Relaxed structures: Gd2MnFe2

Hydrostatic pressure was applied to Gd2MnFe2. The atoms and the lattice relaxed at each pressure.

Gd2MnFe2 (Immm), at 2.5 GPa, spin-polarized, relaxed in PBEsol:
{"group": "Immm", "cell": {"a": 3.709, "b": 5.054, "c": 8.862}, "sites": [["Fe", "4g", 0, 0.2535, 0], ["Gd", "4i", 0, 0, 0.3021], ["Mn", "2b", 0, 0.5, 0.5]]}

Gd2MnFe2 (Immm), at 5 GPa, spin-polarized, relaxed in PBEsol:
{"group": "Immm", "cell": {"a": 3.686, "b": 5.026, "c": 8.788}, "sites": [["Fe", "4g", 0, 0.2548, 0], ["Gd", "4i", 0, 0, 0.3013], ["Mn", "2b", 0, 0.5, 0.5]]}

Gd2MnFe2 (Immm), at 7.5 GPa, spin-polarized, relaxed in PBEsol:
{"group": "Immm", "cell": {"a": 3.666, "b": 5.0, "c": 8.722}, "sites": [["Fe", "4g", 0, 0.256, 0], ["Gd", "4i", 0, 0, 0.3006], ["Mn", "2b", 0, 0.5, 0.5]]}
